Computed properties of Ti8Ir3Cu5 (P4mm)

Ti8Ir3Cu5 was modelled from Ti8Co3Cu5 (P4mm; itself made from TiCu by substitution) by replacing Co by Ir.

We optimised the atoms and lattice with plane-wave r2SCAN in our DFT code, keeping the symmetry. For comparison we relaxed it with the hybrid HSE06 (our DFT code), PBEsol (our DFT code) and the machine-learned potential SevenNet-0.

Computing times, on virtual CPUs of a shared AMD EPYC server
Method | k-points | One run
r2SCAN (our DFT code) | 8×8×3 | 1.8 min on 1 CPU
r2SCAN (VASP) | 8×8×3 | not given
PBEsol (our DFT code) | 8×8×3 | 82 s on 1 CPU
mBEEF (VASP) | 8×8×3 | not given
r2SCAN (our DFT code, second run) | 8×8×3 | 80 s on 1 CPU
HSE06 (our DFT code) | 8×8×3 | 73 s on 12 CPUs
SevenNet-0 | n/a | under 1 s on 1 CPU
One run is the wall time to compute the 16-atom cell from scratch, at fixed geometry with those k-points, plus any analysis of its bands, orbitals and charges, which differs between methods.

HSE06 tends to make a metal's bands too wide and its moments too large, so a GGA is often nearer to measurement. The density of states is a broadened average over interpolated bands, and can be 20% or more from the value at the Fermi level itself.

{"space_group": "P4mm (No. 99)", "abc_angstrom": [4.422, 4.422, 11.874], "angles": [90, 90, 90], "sites": [["Ti", "1b", 0.5, 0.5, 0.8235], ["Ti", "2c", 0, 0.5, 0.6766], ["Ti", "1b", 0.5, 0.5, 0.3255], ["Ti", "2c", 0, 0.5, 0.1773], ["Ti", "1a", 0, 0, 0.8245], ["Ti", "1a", 0, 0, 0.323], ["Ir", "1b", 0.5, 0.5, 0.566], ["Ir", "1b", 0.5, 0.5, 0.0622], ["Ir", "1a", 0, 0, 0.0627], ["Cu", "2c", 0, 0.5, 0.9362], ["Cu", "2c", 0, 0.5, 0.4404], ["Cu", "1a", 0, 0, 0.5516]]}

Formation energy (eV/atom): r2SCAN gives −0.339, HSE06 gives −0.342, PBEsol gives −0.310, SevenNet-0 gives −0.376
Volume per atom (Å³): r2SCAN gives 14.51, HSE06 gives 14.56, PBEsol gives 14.20, SevenNet-0 gives 14.85
Density of states within 0.4 eV of E_F (states/eV per atom): r2SCAN gives 0.84, HSE06 gives 0.55, PBEsol gives 0.89

It has no band gap in r2SCAN. It has none in HSE06 either.

At 0 K, SevenNet-0 finds it unstable, with imaginary vibration at the zone centre (down to 37i cm⁻¹).